Relaxed structures: HfO2

A uniaxial stress strained HfO2 along [100]. Positive strain is tensile. The atoms and the rest of the lattice relaxed, so that the only stress is the imposed one.

HfO2 (Pca21), -0.5% uniaxial strain along [100], relaxed in PBE (VASP):
{"group": "Pca2_1", "cell": {"a": 5.241, "b": 5.055, "c": 5.083}, "sites": [["Hf", "4a", 0.0328, 0.2666, 0.2403], ["O", "4a", 0.1344, 0.0685, 0.8829], ["O", "4a", 0.2315, 0.538, 0.4899]]}

HfO2 (Pca21), +0.5% uniaxial strain along [100], relaxed in PBE (VASP):
{"group": "Pca2_1", "cell": {"a": 5.294, "b": 5.041, "c": 5.075}, "sites": [["Hf", "4a", 0.0334, 0.2665, 0.2396], ["O", "4a", 0.1348, 0.0675, 0.8829], ["O", "4a", 0.2289, 0.5371, 0.4905]]}

HfO2 (Pca21), +1% uniaxial strain along [100], other dimensions held, relaxed in PBE (VASP):
{"group": "Pca2_1", "cell": {"a": 5.32, "b": 5.048, "c": 5.079}, "sites": [["Hf", "4a", 0.0335, 0.2661, 0.2386], ["O", "4a", 0.1356, 0.0659, 0.8839], ["O", "4a", 0.2264, 0.5356, 0.4905]]}
